Relaxed structures: Ba2RuTaO6

A uniaxial stress strained Ba2RuTaO6 along [001]. Positive strain is tensile. The atoms and the rest of the lattice relaxed, so that the only stress is the imposed one.

Ba2RuTaO6 (Fm-3m), +1% uniaxial strain along [001], spin-polarized, relaxed in PBEsol (VASP):
{"group": "I4/mmm", "cell": {"a": 5.679, "c": 8.13}, "sites": [["Ba", "4d", 0, 0.5, 0.25], ["O", "4e", 0, 0, 0.253], ["O", "8h", 0.2476, 0.2476, 0.5], ["Ru", "2a", 0, 0, 0], ["Ta", "2b", 0, 0, 0.5]]}

Ba2RuTaO6 (Fm-3m), +2% uniaxial strain along [001], spin-polarized, relaxed in PBEsol (VASP):
{"group": "I4/mmm", "cell": {"a": 5.667, "c": 8.211}, "sites": [["Ba", "4d", 0, 0.5, 0.25], ["O", "4e", 0, 0, 0.2535], ["O", "8h", 0.2476, 0.2476, 0.5], ["Ru", "2a", 0, 0, 0], ["Ta", "2b", 0, 0, 0.5]]}

Ba2RuTaO6 (Fm-3m), +3% uniaxial strain along [001], spin-polarized, relaxed in PBEsol (VASP):
{"group": "I4/mmm", "cell": {"a": 5.655, "c": 8.291}, "sites": [["Ba", "4d", 0, 0.5, 0.25], ["O", "4e", 0, 0, 0.254], ["O", "8h", 0.2477, 0.2477, 0.5], ["Ru", "2a", 0, 0, 0], ["Ta", "2b", 0, 0, 0.5]]}

Ba2RuTaO6 (Fm-3m), +3% uniaxial strain along [001], other dimensions held, spin-polarized, relaxed in PBEsol (VASP):
{"group": "I4/mmm", "cell": {"a": 5.692, "c": 8.291}, "sites": [["Ba", "4d", 0, 0.5, 0.25], ["O", "4e", 0, 0, 0.2542], ["O", "8h", 0.2473, 0.2473, 0.5], ["Ru", "2a", 0, 0, 0], ["Ta", "2b", 0, 0, 0.5]]}
